Relaxed structures: Li3PTeSe3

Biaxial strain was applied to Li3PTeSe3 in the (100) plane. Positive strain is tensile. Indices refer to the conventional cell of the ordered crystal (Cm). The atoms and the rest of the lattice relaxed, so that the only stress is the imposed one.

Li3PTeSe3 (Cm), relaxed in r2SCAN (our DFT code):
{"group": "Cm", "cell": {"a": 8.62, "b": 8.602, "c": 6.732, "beta": 128.03}, "sites": [["Li", "2a", 0.4959, 0.5, 0.0357], ["Li", "4b", 0.4793, 0.2293, 0.4943], ["P", "2a", 0.0104, 0.5, 0.0186], ["Se", "2a", 0.1111, 0.5, 0.7852], ["Se", "4b", 0.1183, 0.289, 0.2611], ["Te", "2a", 0.1481, 0, 0.7445]]}

Li3PTeSe3 (Cm), relaxed in BLYP (VASP):
{"group": "Cm", "cell": {"a": 8.737, "b": 8.715, "c": 6.956, "beta": 127.13}, "sites": [["Li", "2a", 0.4915, 0.5, 0.0298], ["Li", "4b", 0.4816, 0.2294, 0.4963], ["P", "2a", 0.0103, 0.5, 0.0194], ["Se", "2a", 0.112, 0.5, 0.7857], ["Se", "4b", 0.1181, 0.2866, 0.2598], ["Te", "2a", 0.1472, 0, 0.748]]}

Li3PTeSe3 (Cm), -0.75% biaxial strain in the (100) plane, relaxed in r2SCAN (our DFT code):
{"group": "Cm", "cell": {"a": 8.621, "b": 8.537, "c": 6.676, "beta": 127.64}, "sites": [["Li", "2a", 0.4957, 0.5, 0.0353], ["Li", "4b", 0.4768, 0.2297, 0.4932], ["P", "2a", 0.0111, 0.5, 0.0185], ["Se", "2a", 0.1127, 0.5, 0.7842], ["Se", "4b", 0.1183, 0.2878, 0.2623], ["Te", "2a", 0.1509, 0, 0.7459]]}

Li3PTeSe3 (Cm), -0.75% biaxial strain in the (100) plane, relaxed in PBEsol (our DFT code):
{"group": "Cm", "cell": {"a": 8.718, "b": 8.555, "c": 6.492, "beta": 129.01}, "sites": [["Li", "2a", 0.001, 0, 0.0413], ["Li", "4b", 0.4695, 0.2282, 0.4894], ["P", "2a", 0.0139, 0.5, 0.0179], ["Se", "2a", 0.1175, 0.5, 0.7827], ["Se", "4b", 0.1191, 0.2871, 0.2723], ["Te", "2a", 0.1509, 0, 0.7294]]}

Li3PTeSe3 (Cm), -0.75% biaxial strain in the (100) plane, relaxed in BLYP (VASP):
{"group": "Cm", "cell": {"a": 8.735, "b": 8.649, "c": 6.899, "beta": 126.74}, "sites": [["Li", "2a", 0.4917, 0.5, 0.0302], ["Li", "4b", 0.4793, 0.2294, 0.4952], ["P", "2a", 0.0109, 0.5, 0.0191], ["Se", "2a", 0.1136, 0.5, 0.7847], ["Se", "4b", 0.1181, 0.2853, 0.2608], ["Te", "2a", 0.1497, 0, 0.7488]]}

Li3PTeSe3 (Cm), +0.75% biaxial strain in the (100) plane, relaxed in r2SCAN (our DFT code):
{"group": "Cm", "cell": {"a": 8.619, "b": 8.666, "c": 6.782, "beta": 128.38}, "sites": [["Li", "2a", 0.0039, 0, 0.9642], ["Li", "4b", 0.0185, 0.2709, 0.5044], ["P", "2a", 0.4903, 0, 0.9813], ["Se", "2a", 0.3903, 0, 0.2139], ["Se", "4b", 0.3818, 0.2098, 0.74], ["Te", "2a", 0.3544, 0.5, 0.2569]]}

Li3PTeSe3 (Cm), +0.75% biaxial strain in the (100) plane, relaxed in PBEsol (our DFT code):
{"group": "Cm", "cell": {"a": 8.696, "b": 8.684, "c": 6.596, "beta": 129.7}, "sites": [["Li", "2a", 0.0015, 0, 0.0435], ["Li", "4b", 0.4752, 0.2277, 0.492], ["P", "2a", 0.0117, 0.5, 0.0175], ["Se", "2a", 0.1138, 0.5, 0.7839], ["Se", "4b", 0.1195, 0.2898, 0.2694], ["Te", "2a", 0.1441, 0, 0.727]]}

Li3PTeSe3 (Cm), +0.75% biaxial strain in the (100) plane, relaxed in BLYP (VASP):
{"group": "Cm", "cell": {"a": 8.737, "b": 8.78, "c": 7.009, "beta": 127.48}, "sites": [["Li", "2a", 0.0087, 0, 0.9707], ["Li", "4b", 0.0163, 0.2706, 0.5026], ["P", "2a", 0.4902, 0, 0.9804], ["Se", "2a", 0.3894, 0, 0.2136], ["Se", "4b", 0.3818, 0.2122, 0.7413], ["Te", "2a", 0.355, 0.5, 0.2527]]}

Li3PTeSe3 (Cm), +1.5% biaxial strain in the (100) plane, relaxed in r2SCAN (our DFT code):
{"group": "Cm", "cell": {"a": 8.62, "b": 8.731, "c": 6.833, "beta": 128.73}, "sites": [["Li", "2a", 0.004, 0, 0.964], ["Li", "4b", 0.0162, 0.271, 0.5033], ["P", "2a", 0.4908, 0, 0.9812], ["Se", "2a", 0.3919, 0, 0.2133], ["Se", "4b", 0.3818, 0.2086, 0.741], ["Te", "2a", 0.3568, 0.5, 0.258]]}

Li3PTeSe3 (Cm), +1.5% biaxial strain in the (100) plane, relaxed in PBEsol (our DFT code):
{"group": "Cm", "cell": {"a": 8.683, "b": 8.749, "c": 6.645, "beta": 130.01}, "sites": [["Li", "2a", 0.4984, 0.5, 0.956], ["Li", "4b", 0.0219, 0.2723, 0.5064], ["P", "2a", 0.4893, 0, 0.9826], ["Se", "2a", 0.388, 0, 0.2158], ["Se", "4b", 0.3804, 0.209, 0.732], ["Te", "2a", 0.359, 0.5, 0.2741]]}

Li3PTeSe3 (Cm), +1.5% biaxial strain in the (100) plane, relaxed in BLYP (VASP):
{"group": "Cm", "cell": {"a": 8.742, "b": 8.845, "c": 7.061, "beta": 127.84}, "sites": [["Li", "2a", 0.0091, 0, 0.9714], ["Li", "4b", 0.0143, 0.2705, 0.5016], ["P", "2a", 0.4906, 0, 0.9801], ["Se", "2a", 0.3909, 0, 0.2129], ["Se", "4b", 0.3817, 0.211, 0.7421], ["Te", "2a", 0.357, 0.5, 0.2534]]}

Li3PTeSe3 (Cm), +1.5% biaxial strain in the (100) plane, other dimensions held, relaxed in r2SCAN (our DFT code):
{"group": "Cm", "cell": {"a": 8.675, "b": 8.731, "c": 6.833, "beta": 128.49}, "sites": [["Li", "2a", 0.0056, 0, 0.9657], ["Li", "4b", 0.0174, 0.2705, 0.5039], ["P", "2a", 0.4903, 0, 0.9809], ["Se", "2a", 0.3921, 0, 0.2135], ["Se", "4b", 0.3817, 0.2085, 0.7408], ["Te", "2a", 0.3532, 0.5, 0.2557]]}

Li3PTeSe3 (Cm), +1.5% biaxial strain in the (100) plane, other dimensions held, relaxed in PBEsol (our DFT code):
{"group": "Cm", "cell": {"a": 8.767, "b": 8.749, "c": 6.645, "beta": 129.86}, "sites": [["Li", "2a", 0.499, 0.5, 0.043], ["Li", "4b", 0.4761, 0.2281, 0.4918], ["P", "2a", 0.0116, 0.5, 0.0179], ["Se", "2a", 0.1116, 0.5, 0.784], ["Se", "4b", 0.1202, 0.2912, 0.2693], ["Te", "2a", 0.1457, 0, 0.728]]}

Li3PTeSe3 (Cm), +1.5% biaxial strain in the (100) plane, other dimensions held, relaxed in BLYP (VASP):
{"group": "Cm", "cell": {"a": 8.789, "b": 8.845, "c": 7.061, "beta": 127.58}, "sites": [["Li", "2a", 0.0103, 0, 0.9723], ["Li", "4b", 0.0153, 0.2702, 0.5022], ["P", "2a", 0.4902, 0, 0.9799], ["Se", "2a", 0.3909, 0, 0.213], ["Se", "4b", 0.3817, 0.2109, 0.7421], ["Te", "2a", 0.3539, 0.5, 0.2514]]}
